Relaxed structures: BiPd

Films of BiPd were cut with (10-10) or (11-20) faces. Each has the bulk's composition, and bare surfaces. The in-plane lattice was held at the bulk's, and all atoms relaxed.

The (10-10) surface of BiPd (P63/mmc), 11.1 Å film, relaxed in PBEsol (VASP):
12
Lattice="4.2643 0 0 0 5.6131 0 0 0 22.844" pbc="T T F"
Bi 0 1.403 6.677
Pd 2.132 0.012 7.786
Pd 2.132 2.795 7.786
Bi 0 4.21 8.882
Bi 2.132 1.403 10.232
Pd 0 0 11.422
Pd 0 2.807 11.422
Bi 2.132 4.21 12.613
Bi 0 1.403 13.962
Pd 2.132 2.818 15.058
Pd 2.132 5.602 15.058
Bi 0 4.21 16.167

The (11-20) surface of BiPd (P63/mmc), 10.7 Å film, relaxed in PBEsol (VASP):
20
Lattice="5.6131 0 0 0 7.386 0 0 0 21.5252" pbc="T T F"
Bi 4.21 1.311 6.504
Bi 1.403 6.075 6.504
Pd 0 3.693 6.752
Pd 2.807 3.693 6.752
Pd 0 0 8.566
Pd 2.807 0 8.566
Bi 1.403 2.399 8.672
Bi 4.21 4.987 8.672
Bi 4.21 1.194 10.763
Pd 0 3.693 10.763
Pd 2.807 3.693 10.763
Bi 1.403 6.192 10.763
Bi 1.403 2.399 12.853
Bi 4.21 4.987 12.853
Pd 0 0 12.959
Pd 2.807 0 12.959
Pd 0 3.693 14.773
Pd 2.807 3.693 14.773
Bi 4.21 1.311 15.021
Bi 1.403 6.075 15.021
